Relaxed structures: HfZrCo2Ni2Zn2

In HfZrCo2Ni2Zn2, every Ni atom was replaced by Cu, Pd, Pt or Au. Each began in the structure of HfZrCo2Ni2Zn2, and the atoms and the lattice relaxed within its symmetry.

HfZrCo2Pt2Zn2 (P-4m2), held on the lattice of HfZrCo2Ni2Zn2, spin-polarized, relaxed in PBEsol:
{"group": "P-4m2", "cell": {"a": 4.277, "c": 5.816}, "sites": [["Co", "2g", 0, 0.5, 0.751], ["Hf", "1a", 0, 0, 0], ["Pt", "2g", 0, 0.5, 0.2484], ["Zn", "1b", 0.5, 0.5, 0], ["Zn", "1d", 0, 0, 0.5], ["Zr", "1c", 0.5, 0.5, 0.5]]}
